Relaxed structures: ZrTiGe2

The crystal structure of ZrTiGe2 was changed from P-6m2 to R-3m, P4/mmm or P3m1. The composition was held, and the atoms and the lattice relaxed within each structure's symmetry.

ZrTiGe2 (R-3m), relaxed in PBE (VASP):
{"group": "R-3m", "cell": {"a": 3.815, "c": 18.103}, "sites": [["Ge", "6c", 0, 0, 0.2441], ["Ti", "3b", 0, 0, 0.5], ["Zr", "3a", 0, 0, 0]]}
